Orthorhombic RbK3Dy2Co from first principles

The starting structure is that of K4ZnBi2 (C2221), with Bi replaced by Dy, Zn replaced by Co, and the K on one of its sites replaced by Rb.

VASP relaxed the atoms and the lattice in PBE, with PBE PAW potentials (K_sv, Co, Rb_sv, Dy_3), a 520 eV cutoff, Gaussian smearing of 0.1 eV and 5×5×2 k-points along the computed cell's own vectors. The spins are collinear and spin–orbit coupling is left out, so no moment has an orbital part. An atom's moment is the part within a sphere round it, so the atoms' moments needn't add up to the cell's.

Computing times, on virtual CPUs of a shared Intel Xeon server
Method | k-points | Work | Runs | Total CPU time
PBE (VASP) | 5×5×2 | 1 cell of 14 atoms, relaxed | 6 | 18 h
A total includes any relaxation, mostly from another method's geometry, and further runs for band edges, spin states, other properties or references, whose cells and meshes can differ.

A machine-learned potential finds that the relaxed structure, once disturbed, distorts and gains about 33 meV per atom or more. The atoms moved far, or the cell changed much in shape, as it relaxed. So its bonds may not be those of the starting structure. The 4f electrons of Dy are frozen in the core, as in Dy³⁺, so no computed moment includes theirs. By Hund's rules the free ion has 10 μB, from spin and orbit together, and a crystal's field can lower that. The PBE formation energy is against the pure elements, each relaxed by the same method, and has no fitted corrections. In a test on known compounds, such values lay typically 0.05 eV per atom from measured enthalpies, and over 0.18 in one case of ten.

The crystal is orthorhombic, Cmcm (No. 63), with a = 6.944 Å, b = 12.685 Å, c = 16.461 Å. These and the sites are of the conventional cell, and the computed one has 14 atoms.

Element | Site | Position | Spin moment in PBE, without the 4f electrons of Dy (μB)
K | 8f | 0, 0.1576, 0.6197 | 0.00
K | 4c | 0, 0.5082, 1/4 | 0.00
Co | 4c | 0, 0.0413, 1/4 | 0.00
Rb | 4b | 0, 1/2, 0 | 0.00
Dy | 8f | 0, 0.1683, 0.1475 | 0.00

Net spin moment of the 14-atom cell, without the 4f electrons of Dy: PBE gives 0.00 μB
Formation energy: PBE gives 0.540 eV/atom
Volume: PBE gives 51.79 Å³ per atom

In PBE the state given has no atom with a moment of 0.1 μB or more, and no gap or one of under 0.1 eV. Its spins started with sizes of 2.5 μB on Co. The crystal was first relaxed from a start with parallel spins, and two other patterns of signs were then tried at that geometry. Both ended with much the same moments as the first. An order that wasn't tried may lie lower. The relaxation kept the symmetry of the atoms and their starting spins. Any distortions of under 0.02 Å were then averaged out. The crystal started in the space group C2221 and ended in Cmcm.

As the formation energy is positive, the crystal is unstable against its elements in this method.